Relaxed structures: Zr6CoAl2

In Zr6CoAl2, a fraction x of the Al atoms was replaced by Ga. Every composition used one cell of 9 atoms with 2 of these sites, and the atoms and the lattice relaxed.

Zr6CoGa2 (P-62m), relaxed in PBEsol (VASP):
{"group": "P-62m", "cell": {"a": 7.753, "c": 3.308}, "sites": [["Co", "1a", 0, 0, 0], ["Ga", "2d", "1/3", "2/3", 0.5], ["Zr", "3f", 0, 0.5951, 0], ["Zr", "3g", 0, 0.25, 0.5]]}
